Relaxed structures: Hf2Nb2WC5

The Hf and W atoms of Hf2Nb2WC5 were arranged in different patterns on the sites that they share. All patterns used one cell of 20 atoms with 6 of these sites, and the atoms and the lattice relaxed.

Hf2Nb2WC5 (R3m), R3m order with 20% unlike pairs, relaxed in r2SCAN:
{"group": "R3m", "cell": {"a": 3.194, "c": 39.042}, "sites": [["C", "3a", 0, 0, 0.0022], ["C", "3a", 0, 0, 0.1962], ["C", "3a", 0, 0, 0.4017], ["C", "3a", 0, 0, 0.5992], ["C", "3a", 0, 0, 0.8009], ["Hf", "3a", 0, 0, 0.3008], ["Hf", "3a", 0, 0, 0.8981], ["Nb", "3a", 0, 0, 0.1007], ["Nb", "3a", 0, 0, 0.7019], ["W", "3a", 0, 0, 0.4986]]}

Hf2Nb2WC5 (R3m), R3m order with 20% unlike pairs, relaxed in PBEsol:
{"group": "R3m", "cell": {"a": 3.173, "c": 38.809}, "sites": [["C", "3a", 0, 0, 0.0023], ["C", "3a", 0, 0, 0.1961], ["C", "3a", 0, 0, 0.4016], ["C", "3a", 0, 0, 0.5992], ["C", "3a", 0, 0, 0.8008], ["Hf", "3a", 0, 0, 0.3008], ["Hf", "3a", 0, 0, 0.8981], ["Nb", "3a", 0, 0, 0.1006], ["Nb", "3a", 0, 0, 0.7019], ["W", "3a", 0, 0, 0.4985]]}

Hf2Nb2WC5 (R-3m), relaxed in r2SCAN:
{"group": "R-3m", "cell": {"a": 3.193, "c": 39.002}, "sites": [["C", "3a", 0, 0, 0], ["C", "6c", 0, 0, 0.1979], ["C", "6c", 0, 0, 0.3994], ["Hf", "6c", 0, 0, 0.1007], ["Nb", "6c", 0, 0, 0.3013], ["W", "3b", 0, 0, 0.5]]}

Hf2Nb2WC5 (R-3m), relaxed in PBEsol:
{"group": "R-3m", "cell": {"a": 3.172, "c": 38.771}, "sites": [["C", "3b", 0, 0, 0.5], ["C", "6c", 0, 0, 0.1008], ["C", "6c", 0, 0, 0.3021], ["Hf", "6c", 0, 0, 0.3993], ["Nb", "6c", 0, 0, 0.1988], ["W", "3a", 0, 0, 0]]}

Hf2Nb2WC5 (R3m), R3m order with 30% unlike pairs, relaxed in r2SCAN:
{"group": "R3m", "cell": {"a": 3.192, "c": 78.128}, "sites": [["C", "3a", 0, 0, 0.0014], ["C", "3a", 0, 0, 0.0986], ["C", "3a", 0, 0, 0.2012], ["C", "3a", 0, 0, 0.3001], ["C", "3a", 0, 0, 0.4009], ["C", "3a", 0, 0, 0.5015], ["C", "3a", 0, 0, 0.6021], ["C", "3a", 0, 0, 0.7012], ["C", "3a", 0, 0, 0.8001], ["C", "3a", 0, 0, 0.9008], ["Hf", "3a", 0, 0, 0.1508], ["Hf", "3a", 0, 0, 0.2515], ["Hf", "3a", 0, 0, 0.4495], ["Hf", "3a", 0, 0, 0.6508], ["Nb", "3a", 0, 0, 0.0506], ["Nb", "3a", 0, 0, 0.3515], ["Nb", "3a", 0, 0, 0.5505], ["Nb", "3a", 0, 0, 0.8516], ["W", "3a", 0, 0, 0.7499], ["W", "3a", 0, 0, 0.9511]]}

Hf2Nb2WC5 (R3m), R3m order with 30% unlike pairs, relaxed in PBEsol:
{"group": "R3m", "cell": {"a": 3.171, "c": 77.662}, "sites": [["C", "3a", 0, 0, 0.0015], ["C", "3a", 0, 0, 0.0986], ["C", "3a", 0, 0, 0.2012], ["C", "3a", 0, 0, 0.3], ["C", "3a", 0, 0, 0.4008], ["C", "3a", 0, 0, 0.5016], ["C", "3a", 0, 0, 0.6022], ["C", "3a", 0, 0, 0.7012], ["C", "3a", 0, 0, 0.8001], ["C", "3a", 0, 0, 0.9007], ["Hf", "3a", 0, 0, 0.1508], ["Hf", "3a", 0, 0, 0.2515], ["Hf", "3a", 0, 0, 0.4495], ["Hf", "3a", 0, 0, 0.6508], ["Nb", "3a", 0, 0, 0.0506], ["Nb", "3a", 0, 0, 0.3515], ["Nb", "3a", 0, 0, 0.5506], ["Nb", "3a", 0, 0, 0.8516], ["W", "3a", 0, 0, 0.7499], ["W", "3a", 0, 0, 0.9511]]}

Hf2Nb2WC5 (R3m), R3m order with 10% unlike pairs, relaxed in r2SCAN:
{"group": "R3m", "cell": {"a": 3.195, "c": 78.134}, "sites": [["C", "3a", 0, 0, 0.0002], ["C", "3a", 0, 0, 0.0972], ["C", "3a", 0, 0, 0.1982], ["C", "3a", 0, 0, 0.3006], ["C", "3a", 0, 0, 0.3996], ["C", "3a", 0, 0, 0.4967], ["C", "3a", 0, 0, 0.601], ["C", "3a", 0, 0, 0.7017], ["C", "3a", 0, 0, 0.797], ["C", "3a", 0, 0, 0.8997], ["Hf", "3a", 0, 0, 0.2501], ["Hf", "3a", 0, 0, 0.3508], ["Hf", "3a", 0, 0, 0.5488], ["Hf", "3a", 0, 0, 0.8476], ["Nb", "3a", 0, 0, 0.1471], ["Nb", "3a", 0, 0, 0.4473], ["Nb", "3a", 0, 0, 0.65], ["Nb", "3a", 0, 0, 0.951], ["W", "3a", 0, 0, 0.0502], ["W", "3a", 0, 0, 0.7491]]}

Hf2Nb2WC5 (R3m), R3m order with 10% unlike pairs, relaxed in PBEsol:
{"group": "R3m", "cell": {"a": 3.174, "c": 77.635}, "sites": [["C", "3a", 0, 0, 0.0002], ["C", "3a", 0, 0, 0.0973], ["C", "3a", 0, 0, 0.1981], ["C", "3a", 0, 0, 0.3006], ["C", "3a", 0, 0, 0.3997], ["C", "3a", 0, 0, 0.4966], ["C", "3a", 0, 0, 0.6011], ["C", "3a", 0, 0, 0.7018], ["C", "3a", 0, 0, 0.797], ["C", "3a", 0, 0, 0.8997], ["Hf", "3a", 0, 0, 0.2501], ["Hf", "3a", 0, 0, 0.3508], ["Hf", "3a", 0, 0, 0.5488], ["Hf", "3a", 0, 0, 0.8476], ["Nb", "3a", 0, 0, 0.147], ["Nb", "3a", 0, 0, 0.4474], ["Nb", "3a", 0, 0, 0.6501], ["Nb", "3a", 0, 0, 0.951], ["W", "3a", 0, 0, 0.0503], ["W", "3a", 0, 0, 0.7491]]}
